Relaxed structures: Cd2HgZnTe4

In Cd2HgZnTe4, one Zn atom in 4 was replaced by B, V or Cu. All runs used one cell of 32 atoms, in which the atoms and the lattice relaxed.

Cd2HgZnTe4 (Amm2), relaxed in r2SCAN+D3(BJ)-ATM:
{"group": "Amm2", "cell": {"a": 4.55, "b": 9.079, "c": 12.816}, "sites": [["Cd", "4e", 0.5, 0.2464, 0.2502], ["Hg", "2a", 0, 0, 0.498], ["Te", "2b", 0.5, 0, 0.1148], ["Te", "2b", 0.5, 0, 0.6261], ["Te", "4d", 0, 0.2384, 0.8799], ["Zn", "2a", 0, 0, 0.0009]]}

B substituting for Zn in Cd2HgZnTe4 (Amm2), 1 in 4, relaxed in r2SCAN:
{"group": "Cmm2", "cell": {"a": 9.156, "b": 18.118, "c": 12.753}, "sites": [["B", "2a", 0, 0, 0.9994], ["Cd", "8f", 0.2449, 0.1208, 0.7536], ["Cd", "8f", 0.249, 0.1241, 0.2456], ["Hg", "2a", 0, 0, 0.5024], ["Hg", "2b", 0, 0.5, 0.5043], ["Hg", "4e", 0, 0.2448, 0.0004], ["Te", "4c", 0.25, 0.25, 0.3809], ["Te", "4c", 0.25, 0.25, 0.8742], ["Te", "4d", 0.2267, 0, 0.8995], ["Te", "4d", 0.2493, 0.5, 0.375], ["Te", "4e", 0, 0.1052, 0.1082], ["Te", "4e", 0, 0.1319, 0.6195], ["Te", "4e", 0, 0.3707, 0.6267], ["Te", "4e", 0, 0.3785, 0.1178], ["Zn", "2b", 0, 0.5, 0.9965], ["Zn", "4e", 0, 0.253, 0.4983]]}

B substituting for Zn in Cd2HgZnTe4 (Amm2), 1 in 4, relaxed in PBEsol:
{"group": "Cmm2", "cell": {"a": 9.061, "b": 17.994, "c": 12.615}, "sites": [["B", "2a", 0, 0, 0.0002], ["Cd", "8f", 0.243, 0.1207, 0.7535], ["Cd", "8f", 0.2495, 0.1241, 0.2457], ["Hg", "2a", 0, 0, 0.5009], ["Hg", "2b", 0, 0.5, 0.5054], ["Hg", "4e", 0, 0.2431, 0.9995], ["Te", "4c", 0.25, 0.25, 0.3804], ["Te", "4c", 0.25, 0.25, 0.8728], ["Te", "4d", 0.2232, 0, 0.8999], ["Te", "4d", 0.2481, 0.5, 0.3742], ["Te", "4e", 0, 0.1048, 0.1085], ["Te", "4e", 0, 0.1318, 0.618], ["Te", "4e", 0, 0.3712, 0.6282], ["Te", "4e", 0, 0.3765, 0.1174], ["Zn", "2b", 0, 0.5, 0.0023], ["Zn", "4e", 0, 0.2539, 0.4983]]}

B substituting for Zn in Cd2HgZnTe4 (Amm2), 1 in 4, relaxed in r2SCAN+D3(BJ)-ATM:
{"group": "Cmm2", "cell": {"a": 9.121, "b": 18.023, "c": 12.67}, "sites": [["B", "2a", 0, 0, 0.9982], ["Cd", "8f", 0.2456, 0.1203, 0.754], ["Cd", "8f", 0.2489, 0.1245, 0.2452], ["Hg", "2a", 0, 0, 0.5036], ["Hg", "2b", 0, 0.5, 0.5038], ["Hg", "4e", 0, 0.2452, 0.0016], ["Te", "4c", 0.25, 0.25, 0.3811], ["Te", "4c", 0.25, 0.25, 0.8746], ["Te", "4d", 0.2281, 0, 0.9], ["Te", "4d", 0.2499, 0.5, 0.3752], ["Te", "4e", 0, 0.1054, 0.1083], ["Te", "4e", 0, 0.1323, 0.6201], ["Te", "4e", 0, 0.3706, 0.6265], ["Te", "4e", 0, 0.3792, 0.1175], ["Zn", "2b", 0, 0.5, 0.992], ["Zn", "4e", 0, 0.253, 0.4979]]}

V substituting for Zn in Cd2HgZnTe4 (Amm2), 1 in 4, spin-polarized, relaxed in r2SCAN:
{"group": "Cmm2", "cell": {"a": 9.252, "b": 18.235, "c": 12.809}, "sites": [["Cd", "8f", 0.2471, 0.3753, 0.7488], ["Cd", "8f", 0.2493, 0.1269, 0.2497], ["Hg", "2a", 0, 0, 0.5026], ["Hg", "2b", 0, 0.5, 0.4992], ["Hg", "4e", 0, 0.249, 0.0039], ["Te", "4c", 0.25, 0.25, 0.3862], ["Te", "4c", 0.25, 0.25, 0.8764], ["Te", "4d", 0.2366, 0.5, 0.8831], ["Te", "4d", 0.2489, 0, 0.3749], ["Te", "4e", 0, 0.1176, 0.1212], ["Te", "4e", 0, 0.1306, 0.6225], ["Te", "4e", 0, 0.3689, 0.6187], ["Te", "4e", 0, 0.3803, 0.1222], ["V", "2a", 0, 0, 0.9856], ["Zn", "2b", 0, 0.5, 0.0023], ["Zn", "4e", 0, 0.2492, 0.4991]]}

V substituting for Zn in Cd2HgZnTe4 (Amm2), 1 in 4, spin-polarized, relaxed in PBEsol:
{"group": "Cmm2", "cell": {"a": 9.121, "b": 18.044, "c": 12.757}, "sites": [["Cd", "8f", 0.2488, 0.3755, 0.7488], ["Cd", "8f", 0.2492, 0.3736, 0.2501], ["Hg", "2a", 0, 0, 0.5022], ["Hg", "2b", 0, 0.5, 0.5008], ["Hg", "4e", 0, 0.2484, 0.0021], ["Te", "4c", 0.25, 0.25, 0.3854], ["Te", "4c", 0.25, 0.25, 0.8756], ["Te", "4d", 0.2456, 0.5, 0.8851], ["Te", "4d", 0.2495, 0, 0.3748], ["Te", "4e", 0, 0.1159, 0.1202], ["Te", "4e", 0, 0.1306, 0.6216], ["Te", "4e", 0, 0.3693, 0.62], ["Te", "4e", 0, 0.3797, 0.1208], ["V", "2a", 0, 0, 0.9913], ["Zn", "2b", 0, 0.5, 0.0014], ["Zn", "4e", 0, 0.2497, 0.499]]}

V substituting for Zn in Cd2HgZnTe4 (Amm2), 1 in 4, spin-polarized, relaxed in r2SCAN+D3(BJ)-ATM:
{"group": "Cmm2", "cell": {"a": 9.212, "b": 18.148, "c": 12.737}, "sites": [["Cd", "8f", 0.2471, 0.3753, 0.7488], ["Cd", "8f", 0.2491, 0.127, 0.2497], ["Hg", "2a", 0, 0, 0.5028], ["Hg", "2b", 0, 0.5, 0.4994], ["Hg", "4e", 0, 0.2489, 0.004], ["Te", "4c", 0.25, 0.25, 0.3863], ["Te", "4c", 0.25, 0.25, 0.8765], ["Te", "4d", 0.2362, 0.5, 0.8833], ["Te", "4d", 0.2488, 0, 0.375], ["Te", "4e", 0, 0.1172, 0.1209], ["Te", "4e", 0, 0.1307, 0.6226], ["Te", "4e", 0, 0.3688, 0.6187], ["Te", "4e", 0, 0.3803, 0.1224], ["V", "2a", 0, 0, 0.9847], ["Zn", "2b", 0, 0.5, 0.0027], ["Zn", "4e", 0, 0.2491, 0.4989]]}

Cu substituting for Zn in Cd2HgZnTe4 (Amm2), 1 in 4, relaxed in r2SCAN:
{"group": "Cmm2", "cell": {"a": 9.071, "b": 18.199, "c": 12.877}, "sites": [["Cd", "8f", 0.2468, 0.1271, 0.2478], ["Cd", "8f", 0.2493, 0.3782, 0.7525], ["Cu", "2a", 0, 0, 0.9981], ["Hg", "2a", 0, 0, 0.503], ["Hg", "2b", 0, 0.5, 0.5029], ["Hg", "4e", 0, 0.2479, 0.006], ["Te", "4c", 0.25, 0.25, 0.3843], ["Te", "4c", 0.25, 0.25, 0.8745], ["Te", "4d", 0.2447, 0, 0.8874], ["Te", "4d", 0.2499, 0, 0.3728], ["Te", "4e", 0, 0.1155, 0.1164], ["Te", "4e", 0, 0.1307, 0.6207], ["Te", "4e", 0, 0.3692, 0.6199], ["Te", "4e", 0, 0.3812, 0.1191], ["Zn", "2b", 0, 0.5, 0.9945], ["Zn", "4e", 0, 0.2498, 0.4989]]}

Cu substituting for Zn in Cd2HgZnTe4 (Amm2), 1 in 4, relaxed in PBEsol:
{"group": "Cmm2", "cell": {"a": 8.991, "b": 18.015, "c": 12.738}, "sites": [["Cd", "8f", 0.2465, 0.1272, 0.2476], ["Cd", "8f", 0.2494, 0.3784, 0.7526], ["Cu", "2a", 0, 0, 0.9979], ["Hg", "2a", 0, 0, 0.5028], ["Hg", "2b", 0, 0.5, 0.5025], ["Hg", "4e", 0, 0.2481, 0.0057], ["Te", "4c", 0.25, 0.25, 0.3843], ["Te", "4c", 0.25, 0.25, 0.8744], ["Te", "4d", 0.2435, 0, 0.8881], ["Te", "4d", 0.2499, 0, 0.3726], ["Te", "4e", 0, 0.1151, 0.1159], ["Te", "4e", 0, 0.1306, 0.621], ["Te", "4e", 0, 0.3694, 0.6204], ["Te", "4e", 0, 0.3811, 0.1194], ["Zn", "2b", 0, 0.5, 0.9943], ["Zn", "4e", 0, 0.2499, 0.4989]]}

Cu substituting for Zn in Cd2HgZnTe4 (Amm2), 1 in 4, relaxed in r2SCAN+D3(BJ)-ATM:
{"group": "Cmm2", "cell": {"a": 9.023, "b": 18.111, "c": 12.815}, "sites": [["Cd", "8f", 0.2468, 0.1272, 0.2478], ["Cd", "8f", 0.2493, 0.3783, 0.7526], ["Cu", "2a", 0, 0, 0.9979], ["Hg", "2a", 0, 0, 0.5032], ["Hg", "2b", 0, 0.5, 0.5031], ["Hg", "4e", 0, 0.248, 0.0063], ["Te", "4c", 0.25, 0.25, 0.3844], ["Te", "4c", 0.25, 0.25, 0.8745], ["Te", "4d", 0.2446, 0, 0.8875], ["Te", "4d", 0.25, 0, 0.3727], ["Te", "4e", 0, 0.1154, 0.1162], ["Te", "4e", 0, 0.1308, 0.6207], ["Te", "4e", 0, 0.3691, 0.6199], ["Te", "4e", 0, 0.3814, 0.1191], ["Zn", "2b", 0, 0.5, 0.9942], ["Zn", "4e", 0, 0.2498, 0.4988]]}
